Relaxed structures: Sn5GeSe6

One point defect at a time was put into Sn5GeSe6: Se vacancy (site 1 of 2); Sn-on-Se antisite (site 1 of 2); Sn-on-Se antisite (site 2 of 2). The perfect cell has 36 atoms. Its lattice was held, and the atoms relaxed.

Sn5GeSe6 (C2/m), relaxed in LDA (VASP):
{"group": "C2/m", "cell": {"a": 7.154, "b": 12.401, "c": 7.161, "beta": 109.47}, "sites": [["Ge", "2d", 0, 0.5, 0.5], ["Se", "4i", 0.241, 0.5, 0.253], ["Se", "8j", 0.242, 0.3387, 0.7424], ["Sn", "2a", 0, 0, 0], ["Sn", "4g", 0, 0.3322, 0], ["Sn", "4h", 0, 0.1668, 0.5]]}

A neutral Se vacancy (site 1 of 2) in Sn5GeSe6 (C2/m), 36-atom cell, relaxed in r2SCAN (our DFT code) (doubtful: the cell's symmetry or starting geometry may have kept it from a lower structure):
35
Lattice="1.228 -6.314 6.8815 1.228 6.314 6.8815 -9.7299 0 6.8759" pbc="T T T"
Sn -0.068 0 0.095
Sn -1.275 -2.097 3.56
Sn -1.275 2.097 3.56
Ge -4.93 0 3.718
Sn -1.131 0 5.935
Sn -2.441 -4.176 7.019
Sn -6.149 -2.114 7.027
Sn 1.119 -1.978 6.967
Sn 1.119 1.978 6.967
Sn -6.149 2.114 7.027
Sn -2.441 4.176 7.019
Se -1.1 -2.262 8.669
Se -5.242 0 8.739
Se -1.1 2.262 8.669
Sn -7.327 -4.188 10.39
Sn -3.615 -2.153 10.427
Sn -3.615 2.153 10.427
Sn -7.327 4.188 10.39
Ge -7.105 0 10.454
Ge -0.05 0 10.585
Se -2.52 -4.302 11.939
Se -6.126 -2.005 11.889
Se 1.139 -1.987 11.917
Se -2.321 0 11.937
Se -6.126 2.005 11.889
Se 1.139 1.987 11.917
Se -2.52 4.302 11.939
Sn -4.847 0 13.885
Se -7.401 -4.061 15.32
Se -7.401 4.061 15.32
Se -3.656 -2.103 15.441
Se -7.291 0 15.387
Se 0.015 0 15.4
Se -3.656 2.103 15.441
Se -4.749 0 18.782

A neutral Se vacancy (site 1 of 2) in Sn5GeSe6 (C2/m), 36-atom cell, relaxed in PBEsol (our DFT code) (doubtful: the cell's symmetry or starting geometry may have kept it from a lower structure):
35
Lattice="1.2084 -6.2448 6.8 1.2084 6.2448 6.8 -9.6127 0 6.8014" pbc="T T T"
Sn -0.063 0 0.06
Sn -1.208 -2.038 3.498
Sn -1.208 2.038 3.498
Ge -4.86 0 3.567
Se -3.664 -1.953 5.086
Se -3.664 1.953 5.086
Sn -1.423 0 6.103
Sn 1.111 -1.998 6.773
Sn 1.111 1.998 6.773
Sn -2.414 -4.13 6.887
Sn -6.034 -2.096 6.88
Sn -6.034 2.096 6.88
Sn -2.414 4.13 6.887
Se -1.107 -2.158 8.609
Se -5.034 0 8.642
Se -1.107 2.158 8.609
Ge -7.022 0 10.234
Sn -3.559 -2.142 10.281
Ge -0.051 0 10.332
Sn -3.559 2.142 10.281
Se -6.079 -1.99 11.793
Se 1.126 -1.982 11.809
Se -2.32 0 11.844
Se -6.079 1.99 11.793
Se 1.126 1.982 11.809
Sn -4.819 0 13.669
Se -7.31 -4.027 15.175
Se -7.272 0 15.248
Se -7.31 4.027 15.175
Se -3.592 -2.033 15.335
Se -0.057 0 15.296
Se -3.592 2.033 15.335
Sn -6.042 -2.079 17.025
Sn -6.042 2.079 17.025
Se -4.724 0 18.65

A neutral Sn-on-Se antisite (site 1 of 2) in Sn5GeSe6 (C2/m), 36-atom cell, spin-polarized, relaxed in r2SCAN (our DFT code) (doubtful: the cell's symmetry or starting geometry may have kept it from a lower structure):
36
Lattice="1.228 -6.314 6.8815 1.228 6.314 6.8815 -9.7299 0 6.8759" pbc="T T T"
Sn -0.066 0 0.086
Ge -4.92 0 3.657
Sn 0.135 0 5.057
Sn -2.397 0 6.919
Sn -2.459 -4.204 6.971
Sn 1.152 -2.036 6.963
Sn 1.152 2.036 6.963
Sn -2.459 4.204 6.971
Se -1.166 -2.083 8.524
Se -4.756 0 8.549
Se -1.166 2.083 8.524
Se -8.425 -1.975 8.639
Se -8.425 1.975 8.639
Ge -7.484 0 10.115
Sn -7.285 -4.191 10.405
Sn -0.053 -4.16 10.4
Sn -3.711 -2.093 10.365
Sn -3.711 2.093 10.365
Sn -7.285 4.191 10.405
Sn -0.053 4.16 10.4
Ge -0.038 0 10.557
Se -2.454 -4.312 11.928
Se 1.205 -1.997 11.907
Se -2.251 0 11.929
Se 1.205 1.997 11.907
Se -2.454 4.312 11.928
Se -6.01 -2.152 11.994
Se -6.01 2.152 11.994
Sn -4.864 -4.157 13.812
Sn -4.906 0 13.816
Sn -4.864 4.157 13.812
Se -3.588 -2.075 15.439
Se -7.236 0 15.386
Se 0.047 0 15.389
Se -3.588 2.075 15.439
Se -4.693 0 18.79

A neutral Sn-on-Se antisite (site 1 of 2) in Sn5GeSe6 (C2/m), 36-atom cell, spin-polarized, relaxed in PBEsol (our DFT code) (doubtful: the cell's symmetry or starting geometry may have kept it from a lower structure):
36
Lattice="1.2084 -6.2448 6.8 1.2084 6.2448 6.8 -9.6127 0 6.8014" pbc="T T T"
Sn -0.051 0 0.043
Ge -4.875 0 3.469
Se -7.098 0 5.036
Sn 0.151 0 5.033
Sn -2.423 -4.146 6.824
Sn -2.363 0 6.808
Sn -2.423 4.146 6.824
Sn 1.173 -2.1 6.852
Sn 1.173 2.1 6.852
Se -1.154 -2.024 8.51
Se -4.785 0 8.479
Se -1.154 2.024 8.51
Se -8.329 -1.978 8.566
Se -8.329 1.978 8.566
Ge -7.265 0 10.083
Sn -7.215 -4.156 10.237
Sn -0.038 -4.151 10.23
Sn -3.639 -2.09 10.216
Sn -3.639 2.09 10.216
Sn -7.215 4.156 10.237
Sn -0.038 4.151 10.23
Ge -0.041 0 10.302
Se -2.433 -4.231 11.818
Se 1.176 -1.985 11.813
Se -2.267 0 11.838
Se 1.176 1.985 11.813
Se -2.433 4.231 11.818
Se -5.993 -2.069 11.871
Se -5.993 2.069 11.871
Sn -4.802 -4.127 13.611
Sn -4.85 0 13.614
Sn -4.802 4.127 13.611
Se -3.544 -2.002 15.334
Se -7.207 0 15.281
Se -0.016 0 15.271
Se -3.544 2.002 15.334

A neutral Sn-on-Se antisite (site 2 of 2) in Sn5GeSe6 (C2/m), 36-atom cell, relaxed in r2SCAN (our DFT code):
36
Lattice="1.228 -6.314 6.8815 1.228 6.314 6.8815 -9.7299 0 6.8759" pbc="T T T"
Sn 0.003 -0.02 0.099
Sn -1.184 -2.113 3.494
Sn -1.223 2.101 3.507
Ge -4.863 -0.021 3.691
Se 0.132 0.034 4.965
Se -3.695 1.968 5.032
Sn -2.428 -4.219 6.988
Sn -6.049 -2.128 7.022
Sn -2.447 0.009 6.959
Sn 1.224 2.132 6.971
Sn -2.429 4.183 6.975
Se -4.761 -0.099 8.529
Se -1.207 2.118 8.524
Se -1.252 -2.12 8.56
Sn -3.615 -2.076 10.331
Sn -7.284 -4.287 10.43
Sn -3.636 2.098 10.373
Sn -7.279 4.168 10.389
Ge -7.34 0.08 10.528
Ge -0.006 0.001 10.563
Se 1.176 -1.99 11.914
Se -2.299 0.005 11.875
Se -6.122 2.025 11.893
Se 1.189 1.969 11.857
Se -2.479 4.288 11.888
Sn -6.134 -1.997 11.957
Sn -4.904 -4.11 13.797
Sn -8.47 -2.082 13.894
Sn -4.862 -0.037 13.906
Se -7.331 -4.126 15.367
Se -3.629 -2.066 15.427
Se 0.028 -0.01 15.367
Se -7.252 0.057 15.402
Se -3.611 2.08 15.42
Se -7.289 4.197 15.395
Se -4.736 -0.01 18.773

A neutral Sn-on-Se antisite (site 2 of 2) in Sn5GeSe6 (C2/m), 36-atom cell, relaxed in PBEsol (our DFT code):
36
Lattice="1.2084 -6.2448 6.8 1.2084 6.2448 6.8 -9.6127 0 6.8014" pbc="T T T"
Sn -0.002 -0.017 0.055
Sn -1.191 -2.079 3.433
Sn -1.206 2.071 3.431
Ge -4.813 -0.032 3.537
Se 0.112 0.042 4.989
Se -3.639 1.978 5
Sn -2.395 -4.171 6.843
Sn -2.427 0.013 6.84
Sn 1.202 2.12 6.84
Sn -2.405 4.126 6.843
Sn -5.999 -2.106 6.89
Sn 1.215 -2.096 6.894
Se -8.38 -2.031 8.498
Se -1.196 -2.047 8.497
Se -4.778 -0.053 8.472
Se -1.159 2.046 8.495
Sn -3.575 -2.078 10.183
Sn -3.608 2.07 10.232
Sn -7.2 4.132 10.235
Ge -0.033 0.026 10.348
Ge -7.256 0.054 10.322
Sn -6.055 -1.985 11.818
Se 1.168 -1.977 11.797
Se -2.286 0.004 11.813
Se -6.035 2.007 11.802
Se 1.156 1.978 11.766
Se -2.442 4.235 11.791
Se -5.898 6.235 11.816
Sn -4.82 -4.109 13.611
Sn -4.805 -0.015 13.707
Se -7.212 -4.131 15.248
Se -0.02 -0.008 15.243
Se -3.553 -2.014 15.313
Se -7.208 0.041 15.264
Se -3.569 2.013 15.308
Sn -6.004 2.005 17.051

A neutral Sn-on-Se antisite (site 2 of 2) in Sn5GeSe6 (C2/m), 36-atom cell, relaxed in LDA (VASP):
36
Lattice="1.1946 -6.2007 6.7502 1.1946 6.2007 6.7502 -9.5367 0 6.7575" pbc="T T T"
Sn 0.001 -0.012 0.037
Sn -1.185 -2.059 3.4
Sn -1.198 2.056 3.397
Ge -4.772 -0.03 3.482
Se 0.099 0.038 4.972
Se -3.607 1.969 4.983
Sn -2.378 -4.135 6.779
Sn -5.956 -2.087 6.821
Sn 1.194 -2.084 6.832
Sn -2.404 0.012 6.782
Sn 1.186 2.106 6.774
Sn -2.39 4.099 6.78
Se -1.185 -2.027 8.45
Se -4.753 -0.046 8.429
Se -8.312 -2.012 8.455
Se -1.153 2.025 8.452
Sn -3.554 -2.065 10.111
Ge -7.189 0.042 10.233
Ge -0.036 0.028 10.244
Sn -3.584 2.058 10.151
Sn -7.15 4.11 10.152
Sn -6.007 -1.982 11.745
Se 1.156 -1.971 11.724
Se -2.281 0.004 11.75
Se -5.989 2.001 11.737
Se 1.142 1.969 11.694
Se -2.424 4.199 11.724
Se -5.864 6.189 11.749
Sn -4.782 -4.094 13.513
Sn -4.769 -0.006 13.588
Se -7.158 -4.114 15.156
Se -3.529 -1.998 15.217
Se -7.171 0.033 15.167
Se -0.037 -0.009 15.15
Se -3.543 1.992 15.215
Sn -5.964 2.002 16.912
